Relaxed structures: Ga2AlP3

Biaxial strain was applied to Ga2AlP3 in the (001) plane. Positive strain is tensile. The atoms and the rest of the lattice relaxed, so that the only stress is the imposed one.

Ga2AlP3 (I-4m2), -1.5% biaxial strain in the (001) plane, relaxed in PBEsol (VASP):
{"group": "I-4m2", "cell": {"a": 3.797, "c": 16.559}, "sites": [["Al", "2b", 0, 0, 0.5], ["Ga", "4e", 0, 0, 0.1671], ["P", "2d", 0, 0.5, 0.75], ["P", "4f", 0, 0.5, 0.0838]]}

Ga2AlP3 (I-4m2), -0.75% biaxial strain in the (001) plane, relaxed in PBEsol (VASP):
{"group": "I-4m2", "cell": {"a": 3.825, "c": 16.445}, "sites": [["Al", "2b", 0, 0, 0.5], ["Ga", "4e", 0, 0, 0.167], ["P", "2d", 0, 0.5, 0.75], ["P", "4f", 0, 0.5, 0.0838]]}

Ga2AlP3 (I-4m2), +0.75% biaxial strain in the (001) plane, relaxed in PBEsol (VASP):
{"group": "I-4m2", "cell": {"a": 3.883, "c": 16.214}, "sites": [["Al", "2b", 0, 0, 0.5], ["Ga", "4e", 0, 0, 0.1669], ["P", "2d", 0, 0.5, 0.75], ["P", "4f", 0, 0.5, 0.0836]]}

Ga2AlP3 (I-4m2), +1.5% biaxial strain in the (001) plane, relaxed in PBEsol (VASP):
{"group": "I-4m2", "cell": {"a": 3.912, "c": 16.097}, "sites": [["Al", "2b", 0, 0, 0.5], ["Ga", "4e", 0, 0, 0.1669], ["P", "2d", 0, 0.5, 0.75], ["P", "4f", 0, 0.5, 0.0835]]}

Ga2AlP3 (I-4m2), +1.5% biaxial strain in the (001) plane, other dimensions held, relaxed in PBEsol (VASP):
{"group": "I-4m2", "cell": {"a": 3.912, "c": 16.33}, "sites": [["Al", "2b", 0, 0, 0.5], ["Ga", "4e", 0, 0, 0.1669], ["P", "2d", 0, 0.5, 0.75], ["P", "4f", 0, 0.5, 0.0835]]}
